Relaxed structures: Sc2Al

In Sc2Al, one Al atom in 12 was replaced by Zn or Ga. All runs used one cell of 36 atoms, in which the atoms and the lattice relaxed.

Sc2Al (P63/mmc), relaxed in r2SCAN (VASP):
{"group": "P6_3/mmc", "cell": {"a": 4.892, "c": 6.166}, "sites": [["Al", "2c", "1/3", "2/3", 0.25], ["Sc", "2a", 0, 0, 0], ["Sc", "2d", "1/3", "2/3", 0.75]]}

Zn substituting for Al in Sc2Al (P63/mmc), 1 in 12, relaxed in r2SCAN (VASP):
{"group": "P-62m", "cell": {"a": 8.457, "c": 12.35}, "sites": [["Al", "1a", 0, 0, 0], ["Al", "2c", "1/3", "2/3", 0], ["Al", "2d", "1/3", "2/3", 0.5], ["Al", "6i", 0, 0.6668, 0.2491], ["Sc", "2e", 0, 0, 0.258], ["Sc", "3f", 0, 0.6652, 0], ["Sc", "3g", 0, 0.6799, 0.5], ["Sc", "4h", "1/3", "2/3", 0.2474], ["Sc", "6i", 0, 0.33, 0.125], ["Sc", "6i", 0, 0.3448, 0.3751], ["Zn", "1b", 0, 0, 0.5]]}

Zn substituting for Al in Sc2Al (P63/mmc), 1 in 12, relaxed in PBEsol (VASP):
{"group": "P-62m", "cell": {"a": 8.387, "c": 12.194}, "sites": [["Al", "1b", 0, 0, 0.5], ["Al", "2c", "1/3", "2/3", 0], ["Al", "2d", "1/3", "2/3", 0.5], ["Al", "6i", 0, 0.3332, 0.2509], ["Sc", "2e", 0, 0, 0.2425], ["Sc", "3f", 0, 0.3204, 0], ["Sc", "3g", 0, 0.3345, 0.5], ["Sc", "4h", "1/3", "2/3", 0.2522], ["Sc", "6i", 0, 0.6558, 0.1249], ["Sc", "6i", 0, 0.6697, 0.3749], ["Zn", "1a", 0, 0, 0]]}

Ga substituting for Al in Sc2Al (P63/mmc), 1 in 12, relaxed in r2SCAN (VASP):
{"group": "P-62m", "cell": {"a": 8.461, "c": 12.325}, "sites": [["Al", "1b", 0, 0, 0.5], ["Al", "2c", "1/3", "2/3", 0], ["Al", "2d", "1/3", "2/3", 0.5], ["Al", "6i", 0, 0.3335, 0.2504], ["Ga", "1a", 0, 0, 0], ["Sc", "2e", 0, 0, 0.2456], ["Sc", "3f", 0, 0.3267, 0], ["Sc", "3g", 0, 0.3338, 0.5], ["Sc", "4h", "1/3", "2/3", 0.251], ["Sc", "6i", 0, 0.6601, 0.125], ["Sc", "6i", 0, 0.6684, 0.3747]]}

Ga substituting for Al in Sc2Al (P63/mmc), 1 in 12, relaxed in PBEsol (VASP):
{"group": "P-62m", "cell": {"a": 8.393, "c": 12.163}, "sites": [["Al", "1b", 0, 0, 0.5], ["Al", "2c", "1/3", "2/3", 0], ["Al", "2d", "1/3", "2/3", 0.5], ["Al", "6i", 0, 0.3335, 0.2504], ["Ga", "1a", 0, 0, 0], ["Sc", "2e", 0, 0, 0.2454], ["Sc", "3f", 0, 0.3267, 0], ["Sc", "3g", 0, 0.3338, 0.5], ["Sc", "4h", "1/3", "2/3", 0.2508], ["Sc", "6i", 0, 0.6608, 0.1249], ["Sc", "6i", 0, 0.6682, 0.3747]]}
